Computed properties of Cu4Ga4S3Se5 (P3m1)

This crystal was modelled from In4Ga4S3Se5 (P3m1; itself made from InSe by substitution) by replacing In by Cu.

PBE+D3(BJ): plane-wave DFT (GPAW), gave the structure

Computing times, on virtual CPUs of a shared server
Method | k-points | One run
PBE+D3(BJ) (GPAW) | 10×10×1 | 2.7 min on 8 CPUs
One run is the wall time to compute the 16-atom cell from scratch, at fixed geometry with those k-points, plus any analysis of its bands, orbitals and charges, which differs between methods.

An atom moved by 1.5 Å as the cell relaxed, so its bonds may not be those that it was built with. A machine-learned potential finds that this structure, once disturbed, distorts and gains at least 152 meV per atom. The density of states is a broadened average over interpolated bands, and can be 20% or more from the value at the Fermi level itself. The formation energy's elemental references include the S8 molecule.

The crystal is trigonal (P3m1). Its primitive cell in POSCAR format:
Cu4Ga4S3Se5
1.0
3.7936 0 0
-1.8968 3.2853 0
0 0 26.9548
S Ga Se Cu
3 4 5 4
Direct
0.3333 0.6667 0.2723
0.6667 0.3333 0.1638
0.3333 0.6667 0.4383
0.6667 0.3333 0.402
0.6667 0.3333 0.3106
0.3333 0.6667 0.6637
0.6667 0.3333 0.8642
0.6667 0.3333 0.0533
0.3333 0.6667 0.817
0.6667 0.3333 0.5529
0.6667 0.3333 0.7081
0.3333 0.6667 0.9424
0.3333 0.6667 0.1837
0.3333 0.6667 0.087
0.6667 0.3333 0.9661
0.3333 0.6667 0.5748

Property | PBE+D3(BJ)
Formation energy (eV/atom) | −0.237
Volume per atom (Å³) | 21.00
Density of states within 0.4 eV of E_F (states/eV per atom) | 0.42

It has no band gap in PBE+D3(BJ), and the states at the Fermi level are mainly Cu d and Se p.